Relaxed structures: TaNbP2O10

One point defect at a time was put into TaNbP2O10: O vacancy (site 3 of 4); Ta-on-P antisite. The perfect cell has 28 atoms. Its lattice was held, and the atoms relaxed.

A neutral O vacancy (site 3 of 4) in TaNbP2O10 (P4mm), 28-atom cell, spin-polarized, relaxed in PBE:
{"group": "I4mm", "cell": {"a": 9.194, "c": 8.246}, "sites": [["Nb", "4b", 0, 0.5, 0.3618], ["O", "2a", 0, 0, 0.3644], ["O", "4b", 0, 0.5, 0.1474], ["O", "8c", 0.1504, 0.1504, 0.1052], ["O", "8c", 0.1539, 0.1539, 0.6106], ["O", "16e", 0.1531, 0.3468, 0.8941], ["P", "8c", 0.2495, 0.2495, 0.0003], ["Ta", "2a", 0, 0, 0.14], ["Ta", "2a", 0, 0, 0.6067]]}

A neutral Ta-on-P antisite in TaNbP2O10 (P4mm), 28-atom cell, relaxed in PBE:
{"group": "Fmm2", "cell": {"a": 13.002, "b": 13.002, "c": 8.246}, "sites": [["Nb", "8d", 0.2434, 0, 0.0982], ["O", "8c", 0, 0.0955, 0.3578], ["O", "8c", 0, 0.1083, 0.8899], ["O", "8c", 0, 0.2356, 0.6175], ["O", "8d", 0.0956, 0, 0.1444], ["O", "8d", 0.1093, 0, 0.6082], ["O", "8d", 0.2336, 0, 0.8839], ["O", "16e", 0.1527, 0.2483, 0.3586], ["O", "16e", 0.2481, 0.1527, 0.1424], ["P", "4a", 0, 0, 0.2509], ["P", "8b", 0.25, 0.25, 0.2502], ["Ta", "4a", 0, 0, 0.7482], ["Ta", "8c", 0, 0.244, 0.3985]]}
